Relaxed structures: Cs2Pb2Cl3Br3

In Cs2Pb2Cl3Br3, every Pb atom was replaced by Ca, Cd, Sn or Ba. Each began in the structure of Cs2Pb2Cl3Br3, and the atoms and the lattice relaxed within its symmetry.

Cs2Pb2Cl3Br3 (Pmm2), unstable to distortion according to a learned potential, relaxed in r2SCAN:
{"group": "Pmm2", "cell": {"a": 5.808, "b": 8.176, "c": 8.266}, "sites": [["Br", "1b", 0, 0.5, 0.9723], ["Br", "2h", 0.5, 0.2523, 0.2545], ["Cl", "1a", 0, 0, 0.5297], ["Cl", "2h", 0.5, 0.246, 0.7549], ["Cs", "1a", 0, 0, 0.9746], ["Cs", "1b", 0, 0.5, 0.5003], ["Pb", "1c", 0.5, 0, 0.5141], ["Pb", "1d", 0.5, 0.5, 0.9903]]}

Cs2Ca2Cl3Br3 (Pmm2), relaxed in PBEsol:
{"group": "Pmm2", "cell": {"a": 5.509, "b": 7.77, "c": 7.779}, "sites": [["Br", "1b", 0, 0.5, 0.9876], ["Br", "2h", 0.5, 0.2495, 0.2503], ["Ca", "1c", 0.5, 0, 0.5156], ["Ca", "1d", 0.5, 0.5, 0.9846], ["Cl", "1a", 0, 0, 0.5185], ["Cl", "2h", 0.5, 0.2499, 0.75], ["Cs", "1a", 0, 0, 0.9975], ["Cs", "1b", 0, 0.5, 0.4957]]}

Cs2Cd2Cl3Br3 (Pmm2), relaxed in PBEsol:
{"group": "Pmm2", "cell": {"a": 5.348, "b": 7.551, "c": 7.562}, "sites": [["Br", "1b", 0, 0.5, 0.9923], ["Br", "2h", 0.5, 0.2489, 0.2509], ["Cd", "1c", 0.5, 0, 0.5119], ["Cd", "1d", 0.5, 0.5, 0.9862], ["Cl", "1a", 0, 0, 0.5148], ["Cl", "2h", 0.5, 0.2489, 0.7488], ["Cs", "1a", 0, 0, 0.9943], ["Cs", "1b", 0, 0.5, 0.5012]]}

Cs2Sn2Cl3Br3 (Pmm2), unstable to distortion according to a learned potential, relaxed in PBEsol:
{"group": "Pmm2", "cell": {"a": 5.641, "b": 7.957, "c": 8.008}, "sites": [["Br", "1b", 0, 0.5, 0.9825], ["Br", "2h", 0.5, 0.2524, 0.2526], ["Cl", "1a", 0, 0, 0.525], ["Cl", "2h", 0.5, 0.2455, 0.7535], ["Cs", "1a", 0, 0, 0.9794], ["Cs", "1b", 0, 0.5, 0.4967], ["Sn", "1c", 0.5, 0, 0.5144], ["Sn", "1d", 0.5, 0.5, 0.9901]]}

Cs2Ba2Cl3Br3 (Pmm2), unstable to distortion according to a learned potential, relaxed in PBEsol:
{"group": "Pmm2", "cell": {"a": 5.965, "b": 8.64, "c": 8.522}, "sites": [["Ba", "1c", 0.5, 0, 0.5203], ["Ba", "1d", 0.5, 0.5, 0.9884], ["Br", "1b", 0, 0.5, 0.8921], ["Br", "2h", 0.5, 0.2828, 0.2889], ["Cl", "1a", 0, 0, 0.5278], ["Cl", "2h", 0.5, 0.2102, 0.7996], ["Cs", "1a", 0, 0, 0.9277], ["Cs", "1b", 0, 0.5, 0.4669]]}

Cs2Ba2Cl3Br3 (Pmm2), held on the lattice of Cs2Pb2Cl3Br3, relaxed in r2SCAN:
{"group": "Pmm2", "cell": {"a": 5.808, "b": 8.176, "c": 8.265}, "sites": [["Ba", "1c", 0.5, 0, 0.5277], ["Ba", "1d", 0.5, 0.5, 0.9868], ["Br", "1b", 0, 0.5, 0.8759], ["Br", "2h", 0.5, 0.2762, 0.2828], ["Cl", "1a", 0, 0, 0.4501], ["Cl", "2h", 0.5, 0.1986, 0.8164], ["Cs", "1a", 0, 0, 0.0099], ["Cs", "1b", 0, 0.5, 0.4513]]}

Cs2Ba2Cl3Br3 (Pmm2), held on the lattice of Cs2Pb2Cl3Br3, relaxed in PBEsol:
{"group": "Pmm2", "cell": {"a": 5.746, "b": 8.09, "c": 8.196}, "sites": [["Ba", "1c", 0.5, 0, 0.5288], ["Ba", "1d", 0.5, 0.5, 0.9867], ["Br", "1b", 0, 0.5, 0.8697], ["Br", "2h", 0.5, 0.2788, 0.2858], ["Cl", "1a", 0, 0, 0.4438], ["Cl", "2h", 0.5, 0.1961, 0.8203], ["Cs", "1a", 0, 0, 0.0105], ["Cs", "1b", 0, 0.5, 0.4483]]}
